Hexagonal Co6In2SnSb from first principles

This crystal was derived from Ni6In2SnSb (P-6m2; itself made from Ni3InSb by substitution) by replacing Ni by Co.

Structure relaxed by r2SCAN in the program VASP. Relaxed separately: PBEsol (VASP) and the machine-learned potential PET-OMat-S.

Computing times, on virtual CPUs of a shared Intel Xeon server
Method | k-points | One run
r2SCAN (VASP) | 10×10×3 | not given
PBEsol (VASP) | 10×10×3 | not given
PET-OMat-S | n/a | under 1 s on 1 CPU
PBEsol+DMFT (w2dynamics) | 10×10×4 | 13 min on 16 CPUs
One run is the wall time to compute the 10-atom cell from scratch, at fixed geometry with those k-points, plus any analysis of its bands, orbitals and charges, which differs between methods. DMFT's k-points and times are for primitive cells, which can have fewer atoms, and one run covers its bands and all the iterations of its loop.

r2SCAN tends to overstate a metal's moments. The density of states is a broadened average over interpolated bands, and can be 20% or more from the value at the Fermi level itself. The spins were started parallel, and another order may lie lower.

Hexagonal, P-6m2 (No. 187), with a = 4.240 Å, c = 10.235 Å
Co 2g (0, 0, 0.1250), 1e (2/3, 1/3, 0), 2g (0, 0, 0.3820), 1f (2/3, 1/3, 1/2)
In 2i (2/3, 1/3, 0.2496)
Sn 1d (1/3, 2/3, 1/2)
Sb 1c (1/3, 2/3, 0)

Property | r2SCAN | PBEsol | PET-OMat-S
Formation energy (eV/atom) | 0.188 | 0.122 | 0.148
Spin moment per atom (μB) | 0.83 | 0.50 | n/a
Volume per atom (Å³) | 15.94 | 15.06 | 15.75
Bulk modulus (GPa) | n/a | n/a | 121
Density of states at E_F (states/eV per atom) | 0.86 | 1.45 | n/a

It has no band gap in r2SCAN, and the states at the Fermi level are mainly Co d. r2SCAN-L in the program VASP has no result, as it failed a test of convergence. Dynamical mean-field theory (PBEsol+DMFT in w2dynamics; U = 7.3 eV and J = 0.88 eV on Co d; a static U of 2 eV on Sb p) describes the paramagnet at 600 K. Such results depend on U and J, and some true Mott insulators stay metals. The paramagnet is a Fermi liquid. It has a mass enhancement of 2.4 and unscreened d moments of up to 0.9 μB.

At 0 K, PET-OMat-S finds no imaginary vibration in a supercell of 40 atoms. In r2SCAN it is unstable against its elements.